Relaxed structures: BiSbTe3

Hydrostatic pressure was applied to BiSbTe3. The atoms and the lattice relaxed at each pressure.

BiSbTe3 (P3m1), relaxed in rev-vdW-DF2 (Quantum ESPRESSO):
{"group": "P3m1", "cell": {"a": 4.375, "c": 30.438}, "sites": [["Bi", "1b", "1/3", "2/3", 0.3994], ["Bi", "1b", "1/3", "2/3", 0.6042], ["Bi", "1c", "2/3", "1/3", 0.2639], ["Sb", "1a", 0, 0, 0.7364], ["Sb", "1a", 0, 0, 0.9339], ["Sb", "1c", "2/3", "1/3", 0.0626], ["Te", "1a", 0, 0, 0.1182], ["Te", "1a", 0, 0, 0.3316], ["Te", "1a", 0, 0, 0.5463], ["Te", "1b", "1/3", "2/3", 0.206], ["Te", "1b", "1/3", "2/3", 0.7918], ["Te", "1b", "1/3", "2/3", 0.9982], ["Te", "1c", "2/3", "1/3", 0.4571], ["Te", "1c", "2/3", "1/3", 0.672], ["Te", "1c", "2/3", "1/3", 0.8783]]}

BiSbTe3 (P3m1), relaxed in PBEsol+D3 (SIESTA):
{"group": "P3m1", "cell": {"a": 4.353, "c": 29.537}, "sites": [["Bi", "1b", "1/3", "2/3", 0.4004], ["Bi", "1b", "1/3", "2/3", 0.603], ["Bi", "1c", "2/3", "1/3", 0.2633], ["Sb", "1a", 0, 0, 0.7369], ["Sb", "1a", 0, 0, 0.9331], ["Sb", "1c", "2/3", "1/3", 0.0637], ["Te", "1a", 0, 0, 0.1207], ["Te", "1a", 0, 0, 0.3318], ["Te", "1a", 0, 0, 0.5435], ["Te", "1b", "1/3", "2/3", 0.2039], ["Te", "1b", "1/3", "2/3", 0.7938], ["Te", "1b", "1/3", "2/3", 0.9984], ["Te", "1c", "2/3", "1/3", 0.4597], ["Te", "1c", "2/3", "1/3", 0.6716], ["Te", "1c", "2/3", "1/3", 0.8761]]}

BiSbTe3 (P3m1), at 0.5 GPa, relaxed in r2SCAN+D3(BJ) (VASP):
{"group": "P3m1", "cell": {"a": 4.324, "c": 30.799}, "sites": [["Bi", "1b", "1/3", "2/3", 0.3984], ["Bi", "1b", "1/3", "2/3", 0.6053], ["Bi", "1c", "2/3", "1/3", 0.2648], ["Sb", "1a", 0, 0, 0.7353], ["Sb", "1a", 0, 0, 0.9352], ["Sb", "1c", "2/3", "1/3", 0.0613], ["Te", "1a", 0, 0, 0.1156], ["Te", "1a", 0, 0, 0.3316], ["Te", "1a", 0, 0, 0.5486], ["Te", "1b", "1/3", "2/3", 0.2082], ["Te", "1b", "1/3", "2/3", 0.7895], ["Te", "1b", "1/3", "2/3", 0.9982], ["Te", "1c", "2/3", "1/3", 0.455], ["Te", "1c", "2/3", "1/3", 0.6723], ["Te", "1c", "2/3", "1/3", 0.8808]]}

BiSbTe3 (P3m1), at 0.5 GPa, relaxed in rev-vdW-DF2 (Quantum ESPRESSO):
{"group": "P3m1", "cell": {"a": 4.359, "c": 30.219}, "sites": [["Bi", "1b", "1/3", "2/3", 0.3997], ["Bi", "1b", "1/3", "2/3", 0.6038], ["Bi", "1c", "2/3", "1/3", 0.2637], ["Sb", "1a", 0, 0, 0.7365], ["Sb", "1a", 0, 0, 0.9337], ["Sb", "1c", "2/3", "1/3", 0.0629], ["Te", "1a", 0, 0, 0.119], ["Te", "1a", 0, 0, 0.3316], ["Te", "1a", 0, 0, 0.5454], ["Te", "1b", "1/3", "2/3", 0.2053], ["Te", "1b", "1/3", "2/3", 0.7925], ["Te", "1b", "1/3", "2/3", 0.9983], ["Te", "1c", "2/3", "1/3", 0.458], ["Te", "1c", "2/3", "1/3", 0.6719], ["Te", "1c", "2/3", "1/3", 0.8776]]}

BiSbTe3 (P3m1), at 0.5 GPa, relaxed in PBEsol+D3 (SIESTA):
{"group": "P3m1", "cell": {"a": 4.341, "c": 29.395}, "sites": [["Bi", "1b", "1/3", "2/3", 0.4006], ["Bi", "1b", "1/3", "2/3", 0.6026], ["Bi", "1c", "2/3", "1/3", 0.2632], ["Sb", "1a", 0, 0, 0.7369], ["Sb", "1a", 0, 0, 0.9331], ["Sb", "1c", "2/3", "1/3", 0.064], ["Te", "1a", 0, 0, 0.1214], ["Te", "1a", 0, 0, 0.3318], ["Te", "1a", 0, 0, 0.5428], ["Te", "1b", "1/3", "2/3", 0.2034], ["Te", "1b", "1/3", "2/3", 0.794], ["Te", "1b", "1/3", "2/3", 0.9986], ["Te", "1c", "2/3", "1/3", 0.4603], ["Te", "1c", "2/3", "1/3", 0.6714], ["Te", "1c", "2/3", "1/3", 0.8758]]}

BiSbTe3 (P3m1), at 1 GPa, relaxed in r2SCAN+D3(BJ) (VASP):
{"group": "P3m1", "cell": {"a": 4.311, "c": 30.549}, "sites": [["Bi", "1b", "1/3", "2/3", 0.3988], ["Bi", "1b", "1/3", "2/3", 0.605], ["Bi", "1c", "2/3", "1/3", 0.2644], ["Sb", "1a", 0, 0, 0.7357], ["Sb", "1a", 0, 0, 0.9349], ["Sb", "1c", "2/3", "1/3", 0.0616], ["Te", "1a", 0, 0, 0.1165], ["Te", "1a", 0, 0, 0.3316], ["Te", "1a", 0, 0, 0.5477], ["Te", "1b", "1/3", "2/3", 0.2073], ["Te", "1b", "1/3", "2/3", 0.7903], ["Te", "1b", "1/3", "2/3", 0.9982], ["Te", "1c", "2/3", "1/3", 0.4559], ["Te", "1c", "2/3", "1/3", 0.6723], ["Te", "1c", "2/3", "1/3", 0.8799]]}

BiSbTe3 (P3m1), at 1 GPa, relaxed in rev-vdW-DF2 (Quantum ESPRESSO):
{"group": "P3m1", "cell": {"a": 4.346, "c": 30.053}, "sites": [["Bi", "1b", "1/3", "2/3", 0.4], ["Bi", "1b", "1/3", "2/3", 0.6035], ["Bi", "1c", "2/3", "1/3", 0.2635], ["Sb", "1a", 0, 0, 0.7367], ["Sb", "1a", 0, 0, 0.9336], ["Sb", "1c", "2/3", "1/3", 0.0632], ["Te", "1a", 0, 0, 0.1196], ["Te", "1a", 0, 0, 0.3317], ["Te", "1a", 0, 0, 0.5447], ["Te", "1b", "1/3", "2/3", 0.2047], ["Te", "1b", "1/3", "2/3", 0.7929], ["Te", "1b", "1/3", "2/3", 0.9983], ["Te", "1c", "2/3", "1/3", 0.4586], ["Te", "1c", "2/3", "1/3", 0.6718], ["Te", "1c", "2/3", "1/3", 0.8771]]}

BiSbTe3 (P3m1), at 1 GPa, relaxed in PBEsol+D3 (SIESTA):
{"group": "P3m1", "cell": {"a": 4.33, "c": 29.296}, "sites": [["Bi", "1b", "1/3", "2/3", 0.4007], ["Bi", "1b", "1/3", "2/3", 0.6027], ["Bi", "1c", "2/3", "1/3", 0.263], ["Sb", "1a", 0, 0, 0.7371], ["Sb", "1a", 0, 0, 0.933], ["Sb", "1c", "2/3", "1/3", 0.064], ["Te", "1a", 0, 0, 0.1215], ["Te", "1a", 0, 0, 0.3318], ["Te", "1a", 0, 0, 0.5427], ["Te", "1b", "1/3", "2/3", 0.203], ["Te", "1b", "1/3", "2/3", 0.7945], ["Te", "1b", "1/3", "2/3", 0.9985], ["Te", "1c", "2/3", "1/3", 0.4606], ["Te", "1c", "2/3", "1/3", 0.6716], ["Te", "1c", "2/3", "1/3", 0.8754]]}

BiSbTe3 (P3m1), at 2 GPa, relaxed in r2SCAN+D3(BJ) (VASP):
{"group": "P3m1", "cell": {"a": 4.287, "c": 30.165}, "sites": [["Bi", "1b", "1/3", "2/3", 0.3994], ["Bi", "1b", "1/3", "2/3", 0.6044], ["Bi", "1c", "2/3", "1/3", 0.2639], ["Sb", "1a", 0, 0, 0.7362], ["Sb", "1a", 0, 0, 0.9344], ["Sb", "1c", "2/3", "1/3", 0.0621], ["Te", "1a", 0, 0, 0.1177], ["Te", "1a", 0, 0, 0.3316], ["Te", "1a", 0, 0, 0.5463], ["Te", "1b", "1/3", "2/3", 0.2059], ["Te", "1b", "1/3", "2/3", 0.7916], ["Te", "1b", "1/3", "2/3", 0.9982], ["Te", "1c", "2/3", "1/3", 0.4573], ["Te", "1c", "2/3", "1/3", 0.6723], ["Te", "1c", "2/3", "1/3", 0.8787]]}

BiSbTe3 (P3m1), at 2 GPa, relaxed in rev-vdW-DF2 (Quantum ESPRESSO):
{"group": "P3m1", "cell": {"a": 4.318, "c": 29.774}, "sites": [["Bi", "1b", "1/3", "2/3", 0.4003], ["Bi", "1b", "1/3", "2/3", 0.6033], ["Bi", "1c", "2/3", "1/3", 0.2632], ["Sb", "1a", 0, 0, 0.7369], ["Sb", "1a", 0, 0, 0.9333], ["Sb", "1c", "2/3", "1/3", 0.0634], ["Te", "1a", 0, 0, 0.1204], ["Te", "1a", 0, 0, 0.3317], ["Te", "1a", 0, 0, 0.5437], ["Te", "1b", "1/3", "2/3", 0.2037], ["Te", "1b", "1/3", "2/3", 0.7938], ["Te", "1b", "1/3", "2/3", 0.9983], ["Te", "1c", "2/3", "1/3", 0.4597], ["Te", "1c", "2/3", "1/3", 0.6719], ["Te", "1c", "2/3", "1/3", 0.8763]]}

BiSbTe3 (P3m1), at 2 GPa, relaxed in PBEsol+D3 (SIESTA):
{"group": "P3m1", "cell": {"a": 4.304, "c": 29.111}, "sites": [["Bi", "1b", "1/3", "2/3", 0.401], ["Bi", "1b", "1/3", "2/3", 0.6024], ["Bi", "1c", "2/3", "1/3", 0.2629], ["Sb", "1a", 0, 0, 0.7371], ["Sb", "1a", 0, 0, 0.9329], ["Sb", "1c", "2/3", "1/3", 0.0642], ["Te", "1a", 0, 0, 0.1222], ["Te", "1a", 0, 0, 0.3319], ["Te", "1a", 0, 0, 0.5419], ["Te", "1b", "1/3", "2/3", 0.2024], ["Te", "1b", "1/3", "2/3", 0.7949], ["Te", "1b", "1/3", "2/3", 0.9985], ["Te", "1c", "2/3", "1/3", 0.4614], ["Te", "1c", "2/3", "1/3", 0.6715], ["Te", "1c", "2/3", "1/3", 0.8749]]}
